Monoclinic K4Sn2Ge2As2SbP from first principles

This crystal was modelled from K2Pb2AsSb (P3m1) by replacing 50% of the Sb by P in an ordered pattern, then replacing Pb by Sn, then making a 1 + 1 superlattice of Sn and Ge (100) planes ({0001} on the underlying hexagonal axes).

r2SCAN: meta-GGA DFT (VASP), gave the structure
HSE06: hybrid DFT (VASP), at the r2SCAN geometry
PBEsol: plane-wave DFT (GPAW), relaxed for itself

Computing times, on virtual CPUs of a shared Intel Xeon server
Method | k-points | One run
r2SCAN (VASP) | 6×4×6 | not given
r2SCAN (GPAW) | 6×4×6 | 35 min on 8 CPUs
PBEsol (GPAW) | 6×4×6 | 6.5 min on 8 CPUs
LAK (VASP) | 6×4×6 | not given
TASK (GPAW) | 6×4×6 | 20 min on 8 CPUs
M11 (VASP) | 3×2×3 | not given
HSE06 (VASP) | 3×2×3 | not given
One run is the wall time to compute the 12-atom cell from scratch, at fixed geometry with those k-points, plus any analysis of its bands, orbitals and charges, which differs between methods.

Spin-orbit coupling is left out of the properties listed below, though the crystal holds Sb. The formation energy's elemental references include orthorhombic P.

The crystal is monoclinic (Cm). Its primitive cell in extended XYZ format, in Å:
12
Lattice="0 -4.0681 0 -7.0513 0 -0.0068 -3.5013 -2.0341 -12.6603" pbc="T T T"
K -7.058 -4.068 -0.14
K -3.527 -2.034 -0.021
K -5.785 -2.034 -6.764
K -2.43 -4.068 -6.623
As -5.853 -2.034 -10.382
As -9.391 -4.068 -10.419
P -3.512 -2.034 -4.235
Sb -7.027 -4.068 -4.297
Ge -4.667 -4.068 -9.244
Ge -8.231 -2.034 -9.235
Sn -4.53 -4.068 -2.916
Sn -1.321 -2.034 -2.857

Property | r2SCAN | HSE06 | PBEsol
Band gap (eV) | 0.38 | 0.57 | 0.22
Formation energy (eV/atom) | −0.386 | n/a | −0.303
Volume per atom (Å³) | 30.26 | n/a | 29.47
Harmonic-mean electron mass (m_e) | 0.187 | n/a | n/a

M11 typically makes a semiconductor's gap 4.2 eV too wide. The hybrid M11 in the program VASP disagrees on the band gap, giving 5.34 eV.

At 0 K, the machine-learned potential SevenNet-l3i5 finds no imaginary vibration in a supercell of 24 atoms.